Relaxed structures: IrAl

One point defect at a time was put into IrAl: Al vacancy; Ir-on-Al antisite. The perfect cell has 32 atoms. Its lattice was held, and the atoms relaxed.

A neutral Ir-on-Al antisite in IrAl (Pm-3m), 32-atom cell, relaxed in PBEsol (Quantum ESPRESSO):
{"group": "Fm-3m", "cell": {"a": 11.96}, "sites": [["Al", "4b", 0, 0, 0.5], ["Al", "8c", 0.25, 0.25, 0.25], ["Al", "24d", 0, 0.25, 0.25], ["Al", "24e", 0, 0, 0.2469], ["Ir", "4a", 0, 0, 0], ["Ir", "32f", 0.1243, 0.1243, 0.3757], ["Ir", "32f", 0.1274, 0.1274, 0.1274]]}
